Relaxed structures: TiCu

A uniaxial stress strained TiCu along [001]. Positive strain is tensile. The atoms and the rest of the lattice relaxed, so that the only stress is the imposed one.

TiCu (P4/nmm), -1% uniaxial strain along [001], relaxed in PBE (GPAW):
{"group": "P4/nmm", "origin": 2, "cell": {"a": 3.139, "c": 5.862}, "sites": [["Cu", "2c", 0.25, 0.25, 0.8884], ["Ti", "2c", 0.25, 0.25, 0.3557]]}

TiCu (P4/nmm), -2% uniaxial strain along [001], relaxed in PBE (GPAW):
{"group": "P4/nmm", "origin": 2, "cell": {"a": 3.151, "c": 5.803}, "sites": [["Cu", "2c", 0.25, 0.25, 0.8878], ["Ti", "2c", 0.25, 0.25, 0.3555]]}

TiCu (P4/nmm), -3% uniaxial strain along [001], relaxed in PBE (GPAW):
{"group": "P4/nmm", "origin": 2, "cell": {"a": 3.163, "c": 5.744}, "sites": [["Cu", "2c", 0.25, 0.25, 0.8872], ["Ti", "2c", 0.25, 0.25, 0.3554]]}

TiCu (P4/nmm), -3% uniaxial strain along [001], other dimensions held, relaxed in PBE (GPAW):
{"group": "P4/nmm", "origin": 2, "cell": {"a": 3.127, "c": 5.744}, "sites": [["Cu", "2c", 0.25, 0.25, 0.8877], ["Ti", "2c", 0.25, 0.25, 0.3556]]}
